Relaxed structures: HfTiSi3Ge

One point defect at a time was put into HfTiSi3Ge: Si vacancy (next to 1 Ge, 1 Si and 4 Ti); Ge vacancy (next to 4 Hf, 2 Si and 2 Ti); Ti vacancy (site 2 of 2). The perfect cell has 24 atoms. Its lattice was held, and the atoms relaxed.

HfTiSi3Ge (Cm), relaxed in PBEsol (VASP):
{"group": "Cm", "cell": {"a": 7.221, "b": 7.243, "c": 7.256, "beta": 104.43}, "sites": [["Ge", "2a", 0.1219, 0, 0.4899], ["Ge", "2a", 0.4728, 0, 0.8956], ["Hf", "4b", 0.197, 0.2523, 0.7881], ["Si", "2a", 0.1219, 0.5, 0.4878], ["Si", "2a", 0.4767, 0.5, 0.9022], ["Si", "4b", 0.033, 0.2481, 0.1318], ["Si", "4b", 0.372, 0.2499, 0.4873], ["Ti", "2a", 0.3, 0.5, 0.2054], ["Ti", "2a", 0.3027, 0, 0.2048]]}

A neutral Si vacancy (next to 1 Ge, 1 Si and 4 Ti) in HfTiSi3Ge (Cm), 24-atom cell, relaxed in r2SCAN (VASP):
23
Lattice="0 7.2388 -0.0009 7.2501 0 0 3.6251 -1.8088 -7.1424" pbc="T T T"
Si 3.638 0.004 -6.318
Si 7.275 3.618 -6.321
Si 7.242 0.004 -6.239
Ti 5.496 1.776 -5.669
Ti 9.017 1.758 -5.673
Ti 5.499 5.468 -5.683
Ti 9.012 5.485 -5.69
Si 9.07 -0.008 -3.656
Si 3.627 1.837 -3.71
Si 7.256 1.808 -3.671
Si 5.417 3.63 -3.694
Ge 9.084 3.626 -3.691
Si 3.625 5.408 -3.719
Si 7.254 5.427 -3.663
Ge 5.428 -0.012 -3.638
Hf 3.598 -0.082 -1.513
Hf 7.271 0.022 -1.515
Hf 7.237 3.597 -1.535
Hf 3.633 3.696 -1.511
Ge 5.392 1.804 -0.78
Si 1.851 1.82 -0.713
Si 5.595 5.43 -0.463
Ge 1.624 5.421 -0.446

A neutral Si vacancy (next to 1 Ge, 1 Si and 4 Ti) in HfTiSi3Ge (Cm), 24-atom cell, relaxed in PBEsol (VASP):
23
Lattice="0 7.2213 -0.0014 7.2434 0 0 3.6217 -1.8039 -7.0272" pbc="T T T"
Si 3.634 0.005 -6.185
Si 7.266 3.609 -6.167
Si 7.236 0.005 -6.096
Ti 5.48 1.77 -5.592
Ti 9.018 1.754 -5.596
Ti 5.483 5.457 -5.608
Ti 9.014 5.472 -5.615
Si 3.622 5.397 -3.666
Ge 5.422 -0.012 -3.577
Si 9.065 -0.007 -3.598
Si 3.623 1.83 -3.649
Si 7.25 1.805 -3.621
Si 5.41 3.622 -3.637
Ge 9.079 3.617 -3.632
Si 7.247 5.414 -3.611
Hf 3.595 -0.082 -1.472
Hf 7.264 0.026 -1.48
Hf 7.23 3.586 -1.501
Hf 3.63 3.689 -1.469
Ge 5.386 1.8 -0.789
Si 1.851 1.817 -0.723
Ge 1.632 5.407 -0.468
Si 5.58 5.417 -0.483

A neutral Ge vacancy (next to 4 Hf, 2 Si and 2 Ti) in HfTiSi3Ge (Cm), 24-atom cell, relaxed in r2SCAN (VASP):
23
Lattice="0 7.2388 -0.0009 7.2501 0 0 3.6251 -1.8088 -7.1424" pbc="T T T"
Si 3.397 0.002 -6.549
Si 7.479 0.002 -6.549
Si 3.649 3.622 -6.205
Si 7.226 3.622 -6.205
Ti 5.438 1.783 -5.654
Ti 9.063 1.84 -5.651
Ti 5.438 5.462 -5.651
Ti 9.063 5.402 -5.64
Ge 5.438 0.021 -3.61
Si 9.063 0.006 -3.643
Si 3.636 1.797 -3.633
Si 7.24 1.797 -3.633
Si 5.438 3.592 -3.607
Ge 9.063 3.618 -3.609
Si 3.638 5.442 -3.645
Si 7.238 5.442 -3.645
Hf 3.602 0.011 -1.477
Hf 7.273 0.011 -1.477
Hf 3.642 3.607 -1.484
Hf 7.233 3.607 -1.484
Ge 1.813 5.418 -0.75
Si 1.813 1.816 -0.556
Si 5.438 5.439 -0.613

A neutral Ge vacancy (next to 4 Hf, 2 Si and 2 Ti) in HfTiSi3Ge (Cm), 24-atom cell, relaxed in PBEsol (VASP):
23
Lattice="0 7.2213 -0.0014 7.2434 0 0 3.6217 -1.8039 -7.0272" pbc="T T T"
Si 3.421 0.002 -6.385
Si 7.444 0.002 -6.385
Si 3.648 3.613 -6.085
Si 7.217 3.613 -6.085
Ti 5.433 1.775 -5.586
Ti 9.054 1.84 -5.571
Ti 9.054 5.385 -5.558
Ti 5.433 5.454 -5.58
Ge 5.433 0.021 -3.557
Si 9.054 0.007 -3.585
Si 3.633 1.793 -3.584
Si 7.232 1.793 -3.584
Si 5.433 3.585 -3.559
Si 3.636 5.428 -3.589
Si 7.229 5.428 -3.589
Ge 9.054 3.608 -3.546
Hf 3.613 0.016 -1.438
Hf 7.252 0.016 -1.438
Hf 3.651 3.593 -1.446
Hf 7.214 3.593 -1.446
Ge 1.811 5.405 -0.784
Si 1.811 1.812 -0.595
Si 5.433 5.426 -0.629

A neutral Ti vacancy (site 2 of 2) in HfTiSi3Ge (Cm), 24-atom cell, relaxed in r2SCAN (VASP):
23
Lattice="0 7.2388 -0.0009 7.2501 0 0 3.6251 -1.8088 -7.1424" pbc="T T T"
Si 3.684 0.082 -6.193
Si 7.191 0.082 -6.193
Si 3.654 3.54 -6.176
Si 7.222 3.54 -6.176
Ti 9.063 1.802 -5.688
Ti 5.438 5.419 -5.675
Ti 9.063 5.435 -5.708
Ge 5.438 0.03 -3.698
Si 9.063 -0.003 -3.683
Si 3.641 1.813 -3.729
Si 7.234 1.813 -3.729
Si 5.438 3.617 -3.702
Si 3.634 5.437 -3.661
Si 7.241 5.437 -3.661
Ge 9.063 3.63 -3.635
Hf 3.576 -0.001 -1.55
Hf 7.3 -0.001 -1.55
Hf 3.671 3.611 -1.522
Hf 7.204 3.611 -1.522
Ge 5.438 1.763 -0.679
Ge 1.813 5.376 -0.662
Si 1.813 1.842 -0.632
Si 5.438 5.462 -0.618

A neutral Ti vacancy (site 2 of 2) in HfTiSi3Ge (Cm), 24-atom cell, relaxed in PBEsol (VASP):
23
Lattice="0 7.2213 -0.0014 7.2434 0 0 3.6217 -1.8039 -7.0272" pbc="T T T"
Si 3.688 0.089 -6.059
Si 7.177 0.089 -6.059
Si 3.658 3.527 -6.047
Si 7.207 3.527 -6.047
Ti 9.054 1.799 -5.608
Ti 5.433 5.407 -5.603
Ti 9.054 5.421 -5.631
Si 3.637 1.808 -3.676
Si 7.228 1.808 -3.676
Si 5.433 3.608 -3.651
Ge 5.433 0.031 -3.636
Si 9.054 -0.004 -3.621
Ge 9.054 3.62 -3.575
Si 3.63 5.425 -3.612
Si 7.235 5.425 -3.612
Hf 3.576 0 -1.507
Hf 7.289 0 -1.507
Hf 3.671 3.602 -1.488
Hf 7.194 3.602 -1.488
Si 1.811 1.84 -0.652
Ge 5.433 1.762 -0.683
Ge 1.811 5.36 -0.685
Si 5.433 5.447 -0.634
